Relaxed structures: KBi2SbO6

One point defect at a time was put into KBi2SbO6: K vacancy; Bi vacancy (site 1 of 2). The perfect cell has 40 atoms. Its lattice was held, and the atoms relaxed.

KBi2SbO6 (R3), relaxed in r2SCAN:
{"group": "R3", "cell": {"a": 5.966, "c": 15.317}, "sites": [["Bi", "3a", 0, 0, 0.2245], ["Bi", "3a", 0, 0, 0.732], ["K", "3a", 0, 0, 0.0021], ["O", "9b", 0.0612, 0.3631, 0.1305], ["O", "9b", 0.1006, 0.7038, 0.2844], ["Sb", "3a", 0, 0, 0.527]]}

KBi2SbO6 (R3), relaxed in PBEsol:
{"group": "R3", "cell": {"a": 5.942, "c": 15.441}, "sites": [["Bi", "3a", 0, 0, 0.223], ["Bi", "3a", 0, 0, 0.7323], ["K", "3a", 0, 0, 0.0023], ["O", "9b", 0.0556, 0.3631, 0.1307], ["O", "9b", 0.0991, 0.7057, 0.2842], ["Sb", "3a", 0, 0, 0.5278]]}

KBi2SbO6 (R3), relaxed in r2SCAN+D3(BJ):
{"group": "R3", "cell": {"a": 5.955, "c": 15.138}, "sites": [["Bi", "3a", 0, 0, 0.2668], ["Bi", "3a", 0, 0, 0.7745], ["K", "3a", 0, 0, 0.9982], ["O", "9b", 0.0278, 0.3967, 0.2038], ["O", "9b", 0.0346, 0.766, 0.3818], ["Sb", "3a", 0, 0, 0.4734]]}

A neutral K vacancy in KBi2SbO6 (R3), 40-atom cell, spin-polarized, relaxed in r2SCAN:
{"group": "R3", "cell": {"a": 11.933, "c": 15.317}, "sites": [["Bi", "3a", 0, 0, 0.2537], ["Bi", "3a", 0, 0, 0.8011], ["Bi", "9b", 0.1598, 0.8202, 0.0989], ["Bi", "9b", 0.1691, 0.3429, 0.6015], ["K", "9b", 0.1591, 0.346, 0.3231], ["O", "9b", 0.0043, 0.6439, 0.3912], ["O", "9b", 0.0098, 0.3745, 0.5434], ["O", "9b", 0.0138, 0.8384, 0.8833], ["O", "9b", 0.049, 0.1759, 0.7323], ["O", "9b", 0.1345, 0.6742, 0.8706], ["O", "9b", 0.1349, 0.0197, 0.365], ["O", "9b", 0.1563, 0.4348, 0.7181], ["O", "9b", 0.1582, 0.1259, 0.5193], ["Sb", "3a", 0, 0, 0.456], ["Sb", "9b", 0.0093, 0.5147, 0.4769]]}

A neutral K vacancy in KBi2SbO6 (R3), 40-atom cell, spin-polarized, relaxed in PBEsol:
{"group": "R3", "cell": {"a": 11.884, "c": 15.441}, "sites": [["Bi", "3a", 0, 0, 0.261], ["Bi", "3a", 0, 0, 0.7946], ["Bi", "9b", 0.1645, 0.8285, 0.1054], ["Bi", "9b", 0.1686, 0.8273, 0.6025], ["K", "9b", 0.162, 0.3417, 0.3275], ["O", "9b", 0.0019, 0.3614, 0.5378], ["O", "9b", 0.017, 0.8404, 0.8757], ["O", "9b", 0.0357, 0.6941, 0.7198], ["O", "9b", 0.0496, 0.1805, 0.7254], ["O", "9b", 0.1369, 0.0206, 0.373], ["O", "9b", 0.1432, 0.6784, 0.8708], ["O", "9b", 0.1487, 0.4392, 0.7157], ["O", "9b", 0.1568, 0.1334, 0.5262], ["Sb", "3a", 0, 0, 0.4638], ["Sb", "9b", 0.0049, 0.5073, 0.4741]]}

A neutral K vacancy in KBi2SbO6 (R3), 40-atom cell, spin-polarized, relaxed in r2SCAN+D3(BJ):
{"group": "R3", "cell": {"a": 11.91, "c": 15.138}, "sites": [["Bi", "3a", 0, 0, 0.2523], ["Bi", "3a", 0, 0, 0.8012], ["Bi", "9b", 0.1607, 0.8217, 0.0979], ["Bi", "9b", 0.1698, 0.3412, 0.6008], ["K", "9b", 0.1583, 0.3457, 0.3236], ["O", "9b", 0.0046, 0.6437, 0.3906], ["O", "9b", 0.0078, 0.3721, 0.543], ["O", "9b", 0.0157, 0.8397, 0.8845], ["O", "9b", 0.0492, 0.1763, 0.7314], ["O", "9b", 0.1343, 0.6737, 0.8715], ["O", "9b", 0.1346, 0.0189, 0.365], ["O", "9b", 0.1574, 0.4359, 0.7174], ["O", "9b", 0.1589, 0.125, 0.5206], ["Sb", "3a", 0, 0, 0.4569], ["Sb", "9b", 0.0086, 0.5141, 0.4773]]}

A neutral Bi vacancy (site 1 of 2) in KBi2SbO6 (R3), 40-atom cell, relaxed in r2SCAN:
39
Lattice="0 -6.8894 -5.1056 -5.9664 3.4447 -5.1056 5.9664 3.4447 -5.1056" pbc="T T T"
O -1.32 1.576 -12.413
O -1.05 -1.669 -12.136
Bi -0.01 0.076 -11.306
O -2.478 -3.703 -9.631
O -1.255 0.455 -9.556
O 3.793 -3.785 -9.493
O 0.935 -1.016 -9.499
O 4.218 -0.356 -9.46
O 1.231 5.11 -9.259
O -1.565 3.762 -9.147
O 1.054 1.852 -8.84
Bi 2.918 -1.968 -8.671
Bi -3.244 -1.649 -8.712
Bi 0.2 3.658 -8.186
Sb 0.041 0.218 -8.076
Sb 5.706 -0.268 -8.05
O 2.137 -3.756 -7.369
O -3.646 -3.292 -7.344
O -1.15 -1.026 -7.224
O -4.575 -0.697 -7.126
O 1.727 -0.168 -7.092
O -3.513 3.724 -7.06
O -1.414 -5.029 -7.024
O -0.62 1.922 -6.896
O 1.793 4.156 -6.873
O 4.821 0.88 -6.783
Bi 2.839 1.665 -6.508
Bi -2.738 1.804 -6.174
Bi -0.094 -3.527 -5.998
K -2.813 -1.603 -5.228
K 2.663 -1.427 -4.911
O 2.005 1.166 -4.606
O 0.623 -4.97 -4.495
K 0.097 2.932 -4.406
O -2.225 0.634 -4.28
O 0.393 -2.335 -4.137
Sb 3.184 1.636 -3.094
Sb -2.997 1.885 -3.022
K -0.004 -0.228 -0.964

A neutral Bi vacancy (site 1 of 2) in KBi2SbO6 (R3), 40-atom cell, relaxed in PBEsol:
39
Lattice="0 -6.8615 -5.1469 -5.9422 3.4307 -5.1469 5.9422 3.4307 -5.1469" pbc="T T T"
O -1.268 1.599 -12.501
O -1.024 -1.662 -12.275
Bi -0.006 0.068 -11.375
O -2.501 -3.653 -9.704
O -5.278 -1.456 -9.653
O 3.724 -3.767 -9.608
O 0.939 -1.065 -9.576
O -1.312 0.35 -9.589
O 4.2 -0.329 -9.538
O 1.24 5.042 -9.373
O -1.572 3.738 -9.251
O 1.024 1.787 -8.963
Bi -3.193 -1.616 -8.751
Bi 2.899 -1.924 -8.708
Bi 0.192 3.605 -8.268
Sb 5.712 -0.213 -8.134
Sb 0.039 0.162 -8.138
O 2.111 -3.719 -7.438
O -3.712 -3.284 -7.391
O -1.101 -1.137 -7.252
O -4.486 -0.556 -7.193
O 1.751 -0.219 -7.162
O -1.399 -4.961 -7.101
O -3.518 3.711 -7.116
O -0.619 1.869 -6.966
O 1.806 4.084 -6.964
O 4.838 0.957 -6.856
Bi 2.83 1.669 -6.525
Bi -2.766 1.796 -6.204
Bi -0.087 -3.443 -6.057
K -2.805 -1.572 -5.249
K 2.663 -1.438 -4.939
O 1.978 1.106 -4.639
K 0.051 2.776 -4.394
O -2.157 0.661 -4.33
O 0.352 -2.24 -4.214
Sb 3.158 1.629 -3.131
Sb -2.993 1.885 -3.056
K -0.009 -0.16 -0.884

A neutral Bi vacancy (site 1 of 2) in KBi2SbO6 (R3), 40-atom cell, relaxed in r2SCAN+D3(BJ):
39
Lattice="0 -6.876 -5.0459 -5.9548 3.438 -5.0459 5.9548 3.438 -5.0459" pbc="T T T"
O -1.313 1.59 -12.263
O -1.048 -1.678 -11.984
Bi -0.017 0.075 -11.175
O -2.461 -3.715 -9.51
K 0.111 -3.871 -9.444
O 3.798 -3.796 -9.398
O 0.936 -1.023 -9.403
O -1.278 0.417 -9.417
O 4.22 -0.322 -9.347
O 1.217 5.098 -9.168
O -1.593 3.729 -9.032
O 1.028 1.833 -8.777
Bi 2.93 -1.952 -8.596
Bi -3.244 -1.653 -8.637
Bi 0.19 3.634 -8.112
Sb 5.713 -0.25 -7.951
Sb 0.047 0.199 -7.964
O 2.154 -3.725 -7.263
O -3.676 -3.29 -7.255
O -1.097 -1.09 -7.111
O -4.535 -0.663 -7.038
O 1.757 -0.17 -7.023
O -1.445 -5.021 -6.898
O -3.519 3.732 -6.94
O -0.612 1.889 -6.804
O 1.764 4.132 -6.779
O 4.845 0.891 -6.671
Bi 2.858 1.677 -6.429
Bi -2.746 1.78 -6.108
Bi -0.096 -3.48 -5.957
K -2.822 -1.61 -5.175
K 2.668 -1.437 -4.878
O 1.98 1.176 -4.55
O 0.624 -4.947 -4.439
O -2.244 0.607 -4.218
O 0.403 -2.307 -4.101
Sb 3.168 1.635 -3.044
Sb -3.006 1.874 -2.972
K -0.001 -0.202 -0.978
